Orthorhombic Al8As7P from first principles

Al8As7P was built from Al8As7Sb (Pmm2; itself made from AlAs by substitution) by replacing Sb by P.

VASP relaxed the cell in PBEsol, with PBE PAW potentials (Al, P, As), a 450 eV cutoff, Gaussian smearing of 0.02 eV. That geometry also served for MS2 (GPAW). A copy was also relaxed with the machine-learned potential PET-OMat-S.

Computing times, on virtual CPUs of a shared server
Method | k-points | One run
PBEsol (VASP) | 6×3×2 | not given
MS2 (GPAW) | 6×3×2 | 9.7 min on 4 CPUs
PET-OMat-S | n/a | under 1 s on 1 CPU
One run is the wall time to compute the 16-atom cell from scratch, at fixed geometry with those k-points, plus any analysis of its bands, orbitals and charges, which differs between methods.

The formation energy's elemental references include orthorhombic P.

The crystal is orthorhombic (Pmm2). Its primitive cell in extended XYZ format, in Å:
16
Lattice="4.0015 0 0 0 8.0036 0 0 0 11.2909" pbc="T T T"
Al 0 0 11.29
Al 0 4.002 11.216
Al 2.001 2.007 2.809
Al 2.001 5.996 2.809
Al 0 4.002 5.65
Al 0 0 5.669
Al 2.001 5.955 8.507
Al 2.001 2.049 8.507
As 0 2.02 1.385
As 0 5.984 1.385
As 2.001 4.002 4.234
As 2.001 0 4.235
As 0 5.989 7.083
As 0 2.014 7.083
As 2.001 0 9.875
P 2.001 4.002 9.883

Property | Method and value
Band gap (eV) | PBEsol gives 1.27, MS2 gives 1.73
Formation energy (eV/atom) | PBEsol gives −0.448, PET-OMat-S gives −0.496
Volume per atom (Å³) | PBEsol gives 22.60, PET-OMat-S gives 23.19
Mean static permittivity | PBEsol gives 11.5
Bulk modulus (GPa) | PBEsol gives 74, PET-OMat-S gives 69

In PBEsol the gap is nearly direct; the valence edge is mainly As p; the conduction edge is mainly Al p and As s.

At 0 K, PBEsol finds no imaginary vibration at the zone centre.